Relaxed structures: Ti6CuTe2

In Ti6CuTe2, a fraction x of the Te atoms was replaced by Se. Every composition used one cell of 9 atoms with 2 of these sites, and the atoms and the lattice relaxed.

Ti6CuTe2 (P-62m), relaxed in r2SCAN+SOC (our DFT code):
{"group": "P-62m", "cell": {"a": 7.108, "c": 3.622}, "sites": [["Cu", "1a", 0, 0, 0], ["Te", "2d", "1/3", "2/3", 0.5], ["Ti", "3f", 0, 0.3987, 0], ["Ti", "3g", 0, 0.7634, 0.5]]}

Ti6CuTeSe (P-6), relaxed in PBEsol (our DFT code):
{"group": "P-6", "cell": {"a": 6.943, "c": 3.494}, "sites": [["Cu", "1a", 0, 0, 0], ["Se", "1d", "1/3", "2/3", 0.5], ["Te", "1f", "2/3", "1/3", 0.5], ["Ti", "3j", 0.0184, 0.4176, 0], ["Ti", "3k", 0.0106, 0.7596, 0.5]]}

Ti6CuTeSe (P-6), relaxed in SG4 (VASP):
{"group": "P-6", "cell": {"a": 6.95, "c": 3.492}, "sites": [["Cu", "1a", 0, 0, 0], ["Se", "1d", "1/3", "2/3", 0.5], ["Te", "1f", "2/3", "1/3", 0.5], ["Ti", "3j", 0.0184, 0.4181, 0], ["Ti", "3k", 0.0105, 0.7591, 0.5]]}

Ti6CuTeSe (P-6), relaxed in r2SCAN+SOC (our DFT code):
{"group": "P-6", "cell": {"a": 6.982, "c": 3.551}, "sites": [["Cu", "1a", 0, 0, 0], ["Se", "1d", "1/3", "2/3", 0.5], ["Te", "1f", "2/3", "1/3", 0.5], ["Ti", "3j", 0.0166, 0.4163, 0], ["Ti", "3k", 0.0102, 0.7615, 0.5]]}

Ti6CuTeSe (P-6), relaxed in HSE06 (our DFT code):
{"group": "P-6", "cell": {"a": 6.942, "c": 3.547}, "sites": [["Cu", "1a", 0, 0, 0], ["Se", "1d", "1/3", "2/3", 0.5], ["Te", "1f", "2/3", "1/3", 0.5], ["Ti", "3j", 0.0163, 0.419, 0], ["Ti", "3k", 0.0108, 0.7609, 0.5]]}

Ti6CuSe2 (P-62m), relaxed in PBEsol (our DFT code):
{"group": "P-62m", "cell": {"a": 6.796, "c": 3.447}, "sites": [["Cu", "1a", 0, 0, 0], ["Se", "2d", "1/3", "2/3", 0.5], ["Ti", "3f", 0, 0.4132, 0], ["Ti", "3g", 0, 0.7488, 0.5]]}

Ti6CuSe2 (P-62m), relaxed in SG4 (VASP):
{"group": "P-62m", "cell": {"a": 6.802, "c": 3.448}, "sites": [["Cu", "1a", 0, 0, 0], ["Se", "2d", "1/3", "2/3", 0.5], ["Ti", "3f", 0, 0.4135, 0], ["Ti", "3g", 0, 0.7485, 0.5]]}

Ti6CuSe2 (P-62m), relaxed in r2SCAN+SOC (our DFT code):
{"group": "P-62m", "cell": {"a": 6.838, "c": 3.498}, "sites": [["Cu", "1a", 0, 0, 0], ["Se", "2d", "1/3", "2/3", 0.5], ["Ti", "3f", 0, 0.4127, 0], ["Ti", "3g", 0, 0.7506, 0.5]]}

Ti6CuSe2 (P-62m), relaxed in HSE06 (our DFT code):
{"group": "P-62m", "cell": {"a": 6.801, "c": 3.497}, "sites": [["Cu", "1a", 0, 0, 0], ["Se", "2d", "1/3", "2/3", 0.5], ["Ti", "3f", 0, 0.4146, 0], ["Ti", "3g", 0, 0.75, 0.5]]}
